Relaxed structures: Li2ZrTeO6

In Li2ZrTeO6, every Zr atom was replaced by Ti, Sn or Hf. Each began in the structure of Li2ZrTeO6, and the atoms and the lattice relaxed within its symmetry.

Li2ZrTeO6 (R3), relaxed in revTPSS (VASP):
{"group": "R3", "cell": {"a": 5.181, "c": 13.931}, "sites": [["Li", "3a", 0, 0, 0.2777], ["Li", "3a", 0, 0, 0.789], ["O", "9b", 0.0028, 0.3717, 0.2363], ["O", "9b", 0.0457, 0.6837, 0.0764], ["Te", "3a", 0, 0, 0.4962], ["Zr", "3a", 0, 0, 0.0012]]}

Li2TiTeO6 (R3), relaxed in revTPSS (VASP):
{"group": "R3", "cell": {"a": 5.073, "c": 13.437}, "sites": [["Li", "3a", 0, 0, 0.2108], ["Li", "3a", 0, 0, 0.7216], ["O", "9b", 0.0083, 0.3779, 0.7618], ["O", "9b", 0.0144, 0.6332, 0.2597], ["Te", "3a", 0, 0, 0.5025], ["Ti", "3a", 0, 0, 0.9986]]}

Li2SnTeO6 (R3), relaxed in r2SCAN (VASP):
{"group": "R3", "cell": {"a": 5.119, "c": 13.63}, "sites": [["Li", "3a", 0, 0, 0.2806], ["Li", "3a", 0, 0, 0.7884], ["O", "9b", 0.0339, 0.3336, 0.5699], ["O", "9b", 0.0429, 0.6804, 0.0755], ["Sn", "3a", 0, 0, 0.0003], ["Te", "3a", 0, 0, 0.4963]]}

Li2SnTeO6 (R3), relaxed in PBEsol (ABINIT):
{"group": "R3", "cell": {"a": 5.152, "c": 13.676}, "sites": [["Li", "3a", 0, 0, 0.2117], ["Li", "3a", 0, 0, 0.7174], ["O", "9b", 0.0044, 0.3657, 0.7635], ["O", "9b", 0.0093, 0.7064, 0.5923], ["Sn", "3a", 0, 0, 0.9986], ["Te", "3a", 0, 0, 0.5028]]}

Li2SnTeO6 (R3), relaxed in revTPSS (VASP):
{"group": "R3", "cell": {"a": 5.153, "c": 13.697}, "sites": [["Li", "3a", 0, 0, 0.2845], ["Li", "3a", 0, 0, 0.7892], ["O", "9b", 0.0312, 0.3362, 0.5691], ["O", "9b", 0.0405, 0.6741, 0.0743], ["Sn", "3a", 0, 0, 0.0012], ["Te", "3a", 0, 0, 0.4969]]}

Li2HfTeO6 (R3), relaxed in revTPSS (VASP):
{"group": "R3", "cell": {"a": 5.161, "c": 13.834}, "sites": [["Hf", "3a", 0, 0, 0.0005], ["Li", "3a", 0, 0, 0.2778], ["Li", "3a", 0, 0, 0.7887], ["O", "9b", 0.001, 0.3721, 0.2369], ["O", "9b", 0.046, 0.6866, 0.0761], ["Te", "3a", 0, 0, 0.4961]]}

Li2TiTeO6 (R3), held on the lattice of Li2ZrTeO6, relaxed in r2SCAN (VASP):
{"group": "R3", "cell": {"a": 5.16, "c": 13.889}, "sites": [["Li", "3a", 0, 0, 0.2048], ["Li", "3a", 0, 0, 0.7231], ["O", "9b", 0.0059, 0.3889, 0.7641], ["O", "9b", 0.0122, 0.6151, 0.2596], ["Te", "3a", 0, 0, 0.5027], ["Ti", "3a", 0, 0, 0.9963]]}

Li2TiTeO6 (R3), held on the lattice of Li2ZrTeO6, relaxed in PBEsol (ABINIT):
{"group": "R3", "cell": {"a": 5.18, "c": 13.904}, "sites": [["Li", "3a", 0, 0, 0.2043], ["Li", "3a", 0, 0, 0.7235], ["O", "9b", 0.0094, 0.6136, 0.2606], ["O", "9b", 0.0103, 0.3895, 0.7638], ["Te", "3a", 0, 0, 0.5019], ["Ti", "3a", 0, 0, 0.9953]]}

Li2TiTeO6 (R3), held on the lattice of Li2ZrTeO6, relaxed in revTPSS (VASP):
{"group": "R3", "cell": {"a": 5.184, "c": 13.926}, "sites": [["Li", "3a", 0, 0, 0.2094], ["Li", "3a", 0, 0, 0.7258], ["O", "9b", 0.007, 0.3873, 0.7626], ["O", "9b", 0.0119, 0.6188, 0.2587], ["Te", "3a", 0, 0, 0.5021], ["Ti", "3a", 0, 0, 0.9968]]}
